Tetragonal KCuTe from first principles

KCuTe was modelled from KLiTe (P4/nmm) by replacing Li by Cu.

How was it computed?
PBEsol: plane-wave DFT (VASP), gave the structure
PET-OMat-S: machine-learned potential, relaxed for itself
r2SCAN+D3(BJ): meta-GGA DFT (GPAW), relaxed for itself

Computing times, on virtual CPUs of a shared Intel Xeon server
Method | k-points | One run
PBEsol (VASP) | 5×5×3 | not given
r2SCAN+D3(BJ) (GPAW) | 5×5×3 | 78 s on 2 CPUs
PET-OMat-S | n/a | under 1 s on 1 CPU
One run is the wall time to compute the 6-atom cell from scratch, at fixed geometry with those k-points, plus any analysis of its bands, orbitals and charges, which differs between methods.

Spin-orbit coupling is left out of the properties listed below, though the crystal holds Te. A review of the runs doubts the harmonic-mean electron mass from PBEsol (CP2K), as the result may have an error that comes from the set-up or the analysis.

Where are the atoms?
Tetragonal, P4/nmm (No. 129, origin choice 1), with a = 4.523 Å, c = 7.702 Å
Cu 2a (0, 0, 0)
K 2c (0, 1/2, 0.331)
Te 2c (1/2, 0, 0.188)

What does the calculation predict?
Band gap (eV): PBEsol gives 0.71, r2SCAN+D3(BJ) gives 1.03
Formation energy (eV/atom): PBEsol gives −0.496, PET-OMat-S gives −0.520, r2SCAN+D3(BJ) gives −0.626
Volume per atom (Å³): PBEsol gives 26.26, PET-OMat-S gives 27.59, r2SCAN+D3(BJ) gives 26.20
Harmonic-mean electron mass (m_e): PBEsol gives 0.317, r2SCAN+D3(BJ) gives 0.320
Highest TO phonon at Γ (cm⁻¹): PBEsol gives 150, PET-OMat-S gives 143, r2SCAN+D3(BJ) gives 155

In PBEsol the gap is direct; the valence edge is mainly Cu d and Te p; the conduction edge is mainly Cu s and Cu d. Local-orbital PBEsol in the program CP2K disagrees on the harmonic-mean electron mass, giving 0.164 m_e.

What is known of its stability?
At 0 K, PBEsol finds it unstable, with imaginary vibration at the zone centre (down to 38i cm⁻¹).